Magnetic moments of Cs2Cr6O13 (C2/m)

The starting structure is that of Rb2Ti6O13 (C2/m), with Ti replaced by Cr, and Rb replaced by Cs.

Method
VASP relaxed the atoms and the lattice in PBE+U, with PBE PAW potentials (O, Cr_pv, Cs_sv), a 520 eV cutoff, Gaussian smearing of 0.05 eV, U = 3.7 eV on Cr d and 6×6×3 k-points along the computed cell's own vectors. r2SCAN was run once at that geometry, with no U, from the same starting spins. Its potential for Cr has the 3p shell in the core. The spins are collinear and spin–orbit coupling is left out, so no moment has an orbital part. An atom's moment is the part within a sphere round it, so the atoms' moments needn't add up to the cell's. In a test, such moments on V to Ni lay typically 0.2 to 0.4 μB from measured ordered moments. In a test, a search of spin orders like the one below ended with antiparallel spins for three in four known antiferromagnets, and with parallel ones for seven in eight ferromagnets.

Computing times, on virtual CPUs of a shared server
Method | k-points | Work | Runs | Total CPU time
PBE+U (VASP) | 6×6×3 | 1 cell of 21 atoms, relaxed | 7 | 17 h
r2SCAN (VASP) | 6×6×3 | 1 cell of 21 atoms, fixed geometry | 1 | 1.8 h
A total includes any relaxation, mostly from another method's geometry, and further runs for band edges, spin states, other properties or references, whose cells and meshes can differ.

In a metal, r2SCAN tends to overstate moments. The PBE+U formation energy is against the pure elements, each relaxed by the same method but with no U on Cr. It includes the fitted corrections of Wang et al. (2021) that the Materials Project uses: −0.687 eV for each O and −1.999 eV for each Cr. In a test on known compounds, such values lay typically 0.05 eV per atom from measured enthalpies, and over 0.18 in one case of ten. It doesn't show whether the crystal is stable against other compounds.

Structure
The crystal is monoclinic (C2/m). Its 21-atom cell in POSCAR format:
Cs2Cr6O13
1.0
0 -3.9488 0
-8.0495 1.9744 0.0409
1.7063 0 -8.7957
O Cr Cs
13 6 2
Direct
0 0 0
0.7652 0.5303 0.7656
0.2348 0.4697 0.2344
0.913 0.826 0.7106
0.087 0.174 0.2894
0.704 0.4081 0.4214
0.296 0.5919 0.5786
0.8531 0.7063 0.3885
0.1469 0.2937 0.6115
0.6448 0.2895 0.11
0.3552 0.7105 0.89
0.8262 0.6524 0.0844
0.1738 0.3476 0.9156
0.8819 0.7637 0.9084
0.1181 0.2363 0.0916
0.8172 0.6343 0.5702
0.1828 0.3657 0.4298
0.7587 0.5173 0.2191
0.2413 0.4827 0.7809
0.5444 0.0888 0.7359
0.4556 0.9112 0.2641

Spin moments in μB, in the same order of atoms:
PBE+U: −0.30 −0.10 −0.10 −0.26 −0.26 −0.10 −0.10 −0.20 −0.20 −0.18 −0.18 −0.24 −0.24 2.64 2.64 2.36 2.36 2.29 2.29 −0.02 −0.02
r2SCAN: −0.14 −0.06 −0.06 −0.23 −0.23 −0.06 −0.06 −0.17 −0.17 −0.11 −0.11 −0.19 −0.19 2.44 2.44 2.26 2.26 2.15 2.15 −0.01 −0.01

Results
Net spin moment of the 21-atom cell: PBE+U gives 12.00 μB, r2SCAN gives 12.00 μB
Formation energy: PBE+U gives −1.966 eV/atom
Volume: PBE+U gives 13.30 Å³ per atom

In PBE+U the state given has parallel spins, and no gap or one of under 0.1 eV. Its spins started with sizes of 4 μB on Cr. The crystal was first relaxed from a start with parallel spins, and two other patterns of signs were then tried at that geometry. The first state is the one given. The nearest other had antiparallel spins that cancel, and lay 118 meV per atom of Cr above it. An order that wasn't tried may lie lower. The relaxation kept the symmetry of the atoms and their starting spins. Any distortions of under 0.02 Å were then averaged out.